Computed properties of Nb2HfO6 (C2/c)

This crystal was built from Ta2SnO6 (Cc) by replacing Ta by Nb, then replacing Sn by Hf.

Method
We optimised the atoms and lattice with plane-wave r2SCAN in VASP, keeping the symmetry. For comparison we relaxed it with PBEsol (VASP) and the machine-learned potential MACE-MPA-0.

Computing times, on virtual CPUs of a shared Intel Xeon server
Method | k-points | One run
r2SCAN (VASP) | 7×7×6 | not given
PBEsol (VASP) | 7×7×6 | not given
MACE-MPA-0 | n/a | under 1 s on 1 CPU
PBEsol+DMFT (w2dynamics) | 8×6×8 | 18 min on 8 CPUs
One run is the wall time to compute the 18-atom cell from scratch, at fixed geometry with those k-points, plus any analysis of its bands, orbitals and charges, which differs between methods. DMFT's k-points and times are for primitive cells, which can have fewer atoms, and one run covers its bands and all the iterations of its loop.

An atom moved by 0.8 Å as the cell relaxed, so its bonds may not be those that it was built with. The density of states is a broadened average over interpolated bands, and can be 20% or more from the value at the Fermi level itself.

Properties
Property | Method and value
Formation energy (eV/atom) | r2SCAN gives −3.068, PBEsol gives −2.886, MACE-MPA-0 gives −2.873
Volume per atom (Å³) | r2SCAN gives 12.03, PBEsol gives 11.82, MACE-MPA-0 gives 12.52
Bulk modulus (GPa) | MACE-MPA-0 gives 135
Density of states within 0.4 eV of E_F (states/eV per atom) | r2SCAN gives 0.16, PBEsol gives 0.20

It has no band gap in r2SCAN, and the states at the Fermi level are mainly Nb d. Dynamical mean-field theory (PBEsol+DMFT in w2dynamics; U = 3.1 eV and J = 0.48 eV on Nb d; a static U of 8 eV on O p) describes the paramagnet at 600 K. Such results depend on U and J, and some true Mott insulators stay metals. The paramagnet is a semimetal, or has a gap too narrow to survive at this temperature. It has no large unscreened d moment.

Stability
At 0 K, MACE-MPA-0 finds no imaginary vibration in a supercell of 36 atoms.

Structure
data_Nb2HfO6
_symmetry_space_group_name_H-M 'C2/c'
_symmetry_Int_Tables_number 15
_cell_length_a 16.055
_cell_length_b 4.814
_cell_length_c 5.633
_cell_angle_alpha 90
_cell_angle_beta 96.02
_cell_angle_gamma 90
loop_
_atom_site_label
_atom_site_fract_x
_atom_site_fract_y
_atom_site_fract_z
O1 0.069 0.5557 0.0669
O2 0.1076 0.0359 0.3214
O3 0.2873 0.0126 0.1405
Hf1 0 0.309 0.25
Nb1 0.1755 0.2243 0.5968